Relaxed structures: Si4Ge3C

In Si4Ge3C, one Ge atom in 12 was replaced by B, N or P. All runs used one cell of 32 atoms, in which the atoms and the lattice relaxed.

B substituting for Ge in Si4Ge3C (P-43m), 1 in 12, relaxed in PBEsol (GPAW):
{"group": "I-42m", "cell": {"a": 10.336, "c": 10.456}, "sites": [["B", "2a", 0, 0, 0], ["C", "8i", 0.2417, 0.2417, 0.9988], ["Ge", "2b", 0, 0, 0.5], ["Ge", "4c", 0, 0.5, 0], ["Ge", "16j", 0.0022, 0.2446, 0.2504], ["Si", "8i", 0.12, 0.12, 0.098], ["Si", "8i", 0.1454, 0.1454, 0.6077], ["Si", "16j", 0.1389, 0.3577, 0.887]]}

N substituting for Ge in Si4Ge3C (P-43m), 1 in 12, relaxed in PBEsol (GPAW):
{"group": "I-42m", "cell": {"a": 10.397, "c": 10.2}, "sites": [["C", "8i", 0.2392, 0.2392, 0.9964], ["Ge", "2b", 0, 0, 0.5], ["Ge", "4c", 0, 0.5, 0], ["Ge", "16j", 0.0004, 0.2417, 0.7508], ["N", "2a", 0, 0, 0], ["Si", "8i", 0.1174, 0.1174, 0.0934], ["Si", "8i", 0.1463, 0.1463, 0.6041], ["Si", "16j", 0.1401, 0.3581, 0.8851]]}

P substituting for Ge in Si4Ge3C (P-43m), 1 in 12, relaxed in PBEsol (GPAW):
{"group": "I-42m", "cell": {"a": 10.495, "c": 10.41}, "sites": [["C", "8i", 0.2473, 0.2473, 0.9986], ["Ge", "2b", 0, 0, 0.5], ["Ge", "4c", 0, 0.5, 0], ["Ge", "16j", 0.0013, 0.2484, 0.75], ["P", "2a", 0, 0, 0], ["Si", "8i", 0.1362, 0.1362, 0.1087], ["Si", "8i", 0.1408, 0.1408, 0.6086], ["Si", "16j", 0.1397, 0.3602, 0.8883]]}
